Computed properties of MgCdHgTe3 (C222)

MgCdHgTe3 was modelled from MgHg2Te3 (I-4m2; itself made from HgTe by substitution) by replacing 50% of the Hg by Cd in an ordered pattern.

Structure relaxed by r2SCAN in the program VASP. Also run on that structure: the hybrid HSE06@PBE (GPAW). Relaxed separately: PBEsol (VASP).

Computing times, on virtual CPUs of a shared server
Method | k-points | One run
r2SCAN (VASP) | 4×4×4 | not given
r2SCAN (GPAW) | 4×4×4 | 7.3 min on 8 CPUs
PBEsol (VASP) | 4×4×4 | not given
LAK (VASP) | 4×4×4 | not given
HSE06@PBE (GPAW) | 3×3×3 | 5.7 min on 6 CPUs
One run is the wall time to compute the 12-atom cell from scratch, at fixed geometry with those k-points, plus any analysis of its bands, orbitals and charges, which differs between methods.

Spin-orbit coupling is left out of the properties listed below, though the crystal holds Hg and Te.

The crystal is orthorhombic (C222). Its primitive cell in POSCAR format:
MgCdHgTe3
1.0
0 0 6.5462
-6.5414 0 0
0 -9.7587 -3.2731
Mg Te Hg Cd
2 6 2 2
Direct
0 0 0
0.5 0.5 0
0 0.2489 0.5
0.5 0.7511 0.5
0.3314 0.249 0.1609
0.8295 0.751 0.1609
0.6686 0.249 0.8391
0.1705 0.751 0.8391
0.8344 0.5 0.6688
0.1656 0.5 0.3312
0.3345 0 0.6689
0.6655 0 0.3311

At 0 K, the machine-learned potential PET-MAD-S 1.6+D3(BJ) finds no imaginary vibration in a supercell of 48 atoms.

Band gap (eV): r2SCAN gives 1.00, HSE06@PBE gives 1.29, PBEsol gives 0.58
Formation energy (eV/atom): r2SCAN gives −0.598, PBEsol gives −0.441
Volume per atom (Å³): r2SCAN gives 34.82, PBEsol gives 34.05
Harmonic-mean electron mass (m_e): r2SCAN gives 0.096, PBEsol gives 0.059
Harmonic-mean hole mass (m_e): r2SCAN gives 0.23, PBEsol gives 0.16

In r2SCAN the gap is direct in this ordered cell; the valence edge is mainly Te p; the conduction edge is mainly Hg s and Te s.